Relaxed structures: AlP

Biaxial strain was applied to AlP in the (001) plane. Positive strain is tensile. The atoms and the rest of the lattice relaxed, so that the only stress is the imposed one.

AlP (F-43m), relaxed in RPBE (GPAW):
{"group": "F-43m", "cell": {"a": 5.547}, "sites": [["Al", "4a", 0, 0, 0], ["P", "4d", 0.25, 0.25, 0.75]]}

AlP (F-43m), -1% biaxial strain in the (001) plane, relaxed in RPBE (GPAW):
{"group": "I-4m2", "cell": {"a": 3.883, "c": 5.598}, "sites": [["Al", "2a", 0, 0, 0], ["P", "2c", 0, 0.5, 0.25]]}

AlP (F-43m), -1% biaxial strain in the (001) plane, relaxed in rSCAN (GPAW):
{"group": "I-4m2", "cell": {"a": 3.831, "c": 5.525}, "sites": [["Al", "2a", 0, 0, 0], ["P", "2c", 0, 0.5, 0.25]]}

AlP (F-43m), +1% biaxial strain in the (001) plane, relaxed in RPBE (GPAW):
{"group": "I-4m2", "cell": {"a": 3.961, "c": 5.494}, "sites": [["Al", "2a", 0, 0, 0], ["P", "2c", 0, 0.5, 0.25]]}

AlP (F-43m), +1% biaxial strain in the (001) plane, relaxed in rSCAN (GPAW):
{"group": "I-4m2", "cell": {"a": 3.909, "c": 5.419}, "sites": [["Al", "2a", 0, 0, 0], ["P", "2c", 0, 0.5, 0.25]]}

AlP (F-43m), +2% biaxial strain in the (001) plane, relaxed in PBEsol (VASP):
{"group": "I-4m2", "cell": {"a": 3.946, "c": 5.354}, "sites": [["Al", "2a", 0, 0, 0], ["P", "2c", 0, 0.5, 0.25]]}

AlP (F-43m), +2% biaxial strain in the (001) plane, relaxed in RPBE (GPAW):
{"group": "I-4m2", "cell": {"a": 4.001, "c": 5.44}, "sites": [["Al", "2a", 0, 0, 0], ["P", "2d", 0, 0.5, 0.75]]}

AlP (F-43m), +2% biaxial strain in the (001) plane, relaxed in rSCAN (GPAW):
{"group": "I-4m2", "cell": {"a": 3.947, "c": 5.364}, "sites": [["Al", "2a", 0, 0, 0], ["P", "2c", 0, 0.5, 0.25]]}

AlP (F-43m), +2% biaxial strain in the (001) plane, other dimensions held, relaxed in PBEsol (VASP):
{"group": "I-4m2", "cell": {"a": 3.946, "c": 5.471}, "sites": [["Al", "2a", 0, 0, 0], ["P", "2c", 0, 0.5, 0.25]]}

AlP (F-43m), +2% biaxial strain in the (001) plane, other dimensions held, relaxed in RPBE (GPAW):
{"group": "I-4m2", "cell": {"a": 4.001, "c": 5.547}, "sites": [["Al", "2a", 0, 0, 0], ["P", "2d", 0, 0.5, 0.75]]}

AlP (F-43m), +2% biaxial strain in the (001) plane, other dimensions held, relaxed in rSCAN (GPAW):
{"group": "I-4m2", "cell": {"a": 3.947, "c": 5.473}, "sites": [["Al", "2a", 0, 0, 0], ["P", "2c", 0, 0.5, 0.25]]}
